Relaxed structures: Ga3AlN4

A uniaxial stress strained Ga3AlN4 along [001]. Positive strain is tensile. The atoms and the rest of the lattice relaxed, so that the only stress is the imposed one.

Ga3AlN4 (P-43m), -0.8% uniaxial strain along [001], relaxed in r2SCAN (VASP):
{"group": "P-42m", "cell": {"a": 4.484, "c": 4.436}, "sites": [["Al", "1a", 0, 0, 0], ["Ga", "1d", 0.5, 0.5, 0], ["Ga", "2f", 0, 0.5, 0.5], ["N", "4n", 0.2443, 0.2443, 0.2442]]}

Ga3AlN4 (P-43m), -0.8% uniaxial strain along [001], relaxed in PBEsol (Quantum ESPRESSO):
{"group": "P-42m", "cell": {"a": 4.482, "c": 4.433}, "sites": [["Al", "1a", 0, 0, 0], ["Ga", "1d", 0.5, 0.5, 0], ["Ga", "2f", 0, 0.5, 0.5], ["N", "4n", 0.245, 0.245, 0.2448]]}

Ga3AlN4 (P-43m), +0.8% uniaxial strain along [001], relaxed in r2SCAN (VASP):
{"group": "P-42m", "cell": {"a": 4.459, "c": 4.507}, "sites": [["Al", "1a", 0, 0, 0], ["Ga", "1d", 0.5, 0.5, 0], ["Ga", "2f", 0, 0.5, 0.5], ["N", "4n", 0.2442, 0.2442, 0.2443]]}

Ga3AlN4 (P-43m), +0.8% uniaxial strain along [001], relaxed in PBEsol (Quantum ESPRESSO):
{"group": "P-42m", "cell": {"a": 4.457, "c": 4.505}, "sites": [["Al", "1a", 0, 0, 0], ["Ga", "1d", 0.5, 0.5, 0], ["Ga", "2f", 0, 0.5, 0.5], ["N", "4n", 0.2449, 0.2449, 0.245]]}

Ga3AlN4 (P-43m), +1.6% uniaxial strain along [001], relaxed in r2SCAN (VASP):
{"group": "P-42m", "cell": {"a": 4.447, "c": 4.543}, "sites": [["Al", "1a", 0, 0, 0], ["Ga", "1d", 0.5, 0.5, 0], ["Ga", "2f", 0, 0.5, 0.5], ["N", "4n", 0.2442, 0.2442, 0.2444]]}

Ga3AlN4 (P-43m), +1.6% uniaxial strain along [001], relaxed in PBEsol (Quantum ESPRESSO):
{"group": "P-42m", "cell": {"a": 4.444, "c": 4.541}, "sites": [["Al", "1a", 0, 0, 0], ["Ga", "1d", 0.5, 0.5, 0], ["Ga", "2f", 0, 0.5, 0.5], ["N", "4n", 0.2448, 0.2448, 0.2451]]}

Ga3AlN4 (P-43m), +1.6% uniaxial strain along [001], other dimensions held, relaxed in r2SCAN (VASP):
{"group": "P-42m", "cell": {"a": 4.472, "c": 4.543}, "sites": [["Al", "1a", 0, 0, 0], ["Ga", "1d", 0.5, 0.5, 0], ["Ga", "2f", 0, 0.5, 0.5], ["N", "4n", 0.2442, 0.2442, 0.2444]]}

Ga3AlN4 (P-43m), +1.6% uniaxial strain along [001], other dimensions held, relaxed in PBEsol (Quantum ESPRESSO):
{"group": "P-42m", "cell": {"a": 4.469, "c": 4.541}, "sites": [["Al", "1a", 0, 0, 0], ["Ga", "1d", 0.5, 0.5, 0], ["Ga", "2f", 0, 0.5, 0.5], ["N", "4n", 0.2449, 0.2449, 0.245]]}
